Trigonal CoZnOTe from first principles

The starting structure is that of ZnO (F-43m), with half of the O replaced by Te and half of the Zn replaced by Co in one ordered arrangement.

Quantum ESPRESSO relaxed the cell in PBE, with SPMS 1.0 norm-conserving PBE pseudopotentials, cutoffs of 80 Ry for the orbitals and 320 Ry for the density, and Gaussian smearing of 0.1 eV. That geometry also served for r2SCAN (VASP). A copy was also relaxed with the machine-learned potential SevenNet-l3i5.

Computing times, on virtual CPUs of a shared server
Method | k-points | One run
PBE (Quantum ESPRESSO) | 13×13×13 | 2.2 min on 8 CPUs
r2SCAN (VASP) | 13×13×13 | not given
SevenNet-l3i5 | n/a | under 1 s on 1 CPU
One run is the wall time to compute the 4-atom cell from scratch, at fixed geometry with those k-points, plus any analysis of its bands, orbitals and charges, which differs between methods.

A machine-learned potential finds that this structure, once disturbed, distorts and gains at least 9 meV per atom. The density of states is a broadened average over interpolated bands, and can be 20% or more from the value at the Fermi level itself. The properties listed below are for a state with no moment on Co. The Fermi velocity is from interpolated bands, which at times puts it 10 to 20% too low. The k-mesh alone can make changes of about 3% in the density of states, so its trend here is hardly resolved.

{"space_group": "R3m (No. 160, hexagonal axes)", "abc_angstrom": [3.497, 3.497, 19.159], "angles": [90, 90, 120], "sites": [["O", "3a", 0, 0, 0.628], ["Co", "3a", 0, 0, 0.5254], ["Zn", "3a", 0, 0, 0.9738], ["Te", "3a", 0, 0, 0.1228]]}

At 0 K, SevenNet-l3i5 finds almost no stiffness against one strain.

Formation energy (eV/atom): PBE gives −0.488
Volume per atom (Å³): PBE gives 16.91, SevenNet-l3i5 gives 16.21
Density of states at E_F (states/eV per atom): PBE gives 0.53, r2SCAN gives 0.42
Mean Fermi velocity (10⁵ m/s): PBE gives 2.3, r2SCAN gives 2.6

It has no band gap in PBE, and the states at the Fermi level are mainly Co d.